Relaxed structures: La3As2Bi

In La3As2Bi, every Bi atom was replaced by P or Sb. Each began in the structure of La3As2Bi, and the atoms and the lattice relaxed within its symmetry.

La3As2Bi (P-3m1), relaxed in r2SCAN (our DFT code):
{"group": "P-3m1", "cell": {"a": 4.477, "c": 11.065}, "sites": [["As", "2d", "1/3", "2/3", 0.8407], ["Bi", "1b", 0, 0, 0.5], ["La", "1a", 0, 0, 0], ["La", "2d", "1/3", "2/3", 0.3164]]}

La3As2Bi (P-3m1), relaxed in vdW-DF3-opt2 (Quantum ESPRESSO):
{"group": "P-3m1", "cell": {"a": 4.433, "c": 11.013}, "sites": [["As", "2d", "1/3", "2/3", 0.8408], ["Bi", "1b", 0, 0, 0.5], ["La", "1a", 0, 0, 0], ["La", "2d", "1/3", "2/3", 0.3151]]}

La3As2Bi (P-3m1), relaxed in SCAN (VASP):
{"group": "P-3m1", "cell": {"a": 4.456, "c": 11.045}, "sites": [["As", "2d", "1/3", "2/3", 0.8401], ["Bi", "1b", 0, 0, 0.5], ["La", "1a", 0, 0, 0], ["La", "2d", "1/3", "2/3", 0.3162]]}

La3As2Bi (P-3m1), relaxed in HSEsol (our DFT code):
{"group": "P-3m1", "cell": {"a": 4.423, "c": 10.921}, "sites": [["As", "2d", "1/3", "2/3", 0.8406], ["Bi", "1b", 0, 0, 0.5], ["La", "1a", 0, 0, 0], ["La", "2d", "1/3", "2/3", 0.3165]]}

La3As2Bi (P-3m1), relaxed in optB88-vdW (CP2K):
{"group": "P-3m1", "cell": {"a": 4.475, "c": 11.128}, "sites": [["As", "2d", "1/3", "2/3", 0.841], ["Bi", "1b", 0, 0, 0.5], ["La", "1a", 0, 0, 0], ["La", "2d", "1/3", "2/3", 0.3143]]}

La3As2P (P-3m1), relaxed in PBEsol (our DFT code):
{"group": "P-3m1", "cell": {"a": 4.29, "c": 10.506}, "sites": [["As", "2d", "1/3", "2/3", 0.8312], ["La", "1a", 0, 0, 0], ["La", "2d", "1/3", "2/3", 0.3384], ["P", "1b", 0, 0, 0.5]]}

La3As2P (P-3m1), relaxed in vdW-DF3-opt2 (Quantum ESPRESSO):
{"group": "P-3m1", "cell": {"a": 4.321, "c": 10.584}, "sites": [["As", "2d", "1/3", "2/3", 0.8311], ["La", "1a", 0, 0, 0], ["La", "2d", "1/3", "2/3", 0.3385], ["P", "1b", 0, 0, 0.5]]}

La3As2P (P-3m1), relaxed in HSE06 (our DFT code):
{"group": "P-3m1", "cell": {"a": 4.34, "c": 10.628}, "sites": [["As", "2d", "1/3", "2/3", 0.8312], ["La", "1a", 0, 0, 0], ["La", "2d", "1/3", "2/3", 0.3381], ["P", "1b", 0, 0, 0.5]]}

La3As2P (P-3m1), relaxed in HSEsol (our DFT code):
{"group": "P-3m1", "cell": {"a": 4.304, "c": 10.54}, "sites": [["As", "2d", "1/3", "2/3", 0.8313], ["La", "1a", 0, 0, 0], ["La", "2d", "1/3", "2/3", 0.338], ["P", "1b", 0, 0, 0.5]]}

La3As2P (P-3m1), relaxed in optB88-vdW (CP2K):
{"group": "P-3m1", "cell": {"a": 4.357, "c": 10.671}, "sites": [["As", "2d", "1/3", "2/3", 0.8311], ["La", "1a", 0, 0, 0], ["La", "2d", "1/3", "2/3", 0.3384], ["P", "1b", 0, 0, 0.5]]}

La3As2Sb (P-3m1), relaxed in PBEsol (our DFT code):
{"group": "P-3m1", "cell": {"a": 4.388, "c": 10.834}, "sites": [["As", "2d", "1/3", "2/3", 0.8393], ["La", "1a", 0, 0, 0], ["La", "2d", "1/3", "2/3", 0.3195], ["Sb", "1b", 0, 0, 0.5]]}

La3As2Sb (P-3m1), relaxed in vdW-DF3-opt2 (Quantum ESPRESSO):
{"group": "P-3m1", "cell": {"a": 4.423, "c": 10.903}, "sites": [["As", "2d", "1/3", "2/3", 0.8392], ["La", "1a", 0, 0, 0], ["La", "2d", "1/3", "2/3", 0.32], ["Sb", "1b", 0, 0, 0.5]]}

La3As2Sb (P-3m1), relaxed in SCAN (VASP):
{"group": "P-3m1", "cell": {"a": 4.447, "c": 10.959}, "sites": [["As", "2d", "1/3", "2/3", 0.8389], ["La", "1a", 0, 0, 0], ["La", "2d", "1/3", "2/3", 0.3205], ["Sb", "1b", 0, 0, 0.5]]}

La3As2Sb (P-3m1), relaxed in HSE06 (our DFT code):
{"group": "P-3m1", "cell": {"a": 4.446, "c": 10.944}, "sites": [["As", "2d", "1/3", "2/3", 0.8391], ["La", "1a", 0, 0, 0], ["La", "2d", "1/3", "2/3", 0.3205], ["Sb", "1b", 0, 0, 0.5]]}

La3As2Sb (P-3m1), relaxed in HSEsol (our DFT code):
{"group": "P-3m1", "cell": {"a": 4.408, "c": 10.842}, "sites": [["As", "2d", "1/3", "2/3", 0.8391], ["La", "1a", 0, 0, 0], ["La", "2d", "1/3", "2/3", 0.3204], ["Sb", "1b", 0, 0, 0.5]]}

La3As2Sb (P-3m1), relaxed in optB88-vdW (CP2K):
{"group": "P-3m1", "cell": {"a": 4.462, "c": 11.015}, "sites": [["As", "2d", "1/3", "2/3", 0.8393], ["La", "1a", 0, 0, 0], ["La", "2d", "1/3", "2/3", 0.3194], ["Sb", "1b", 0, 0, 0.5]]}
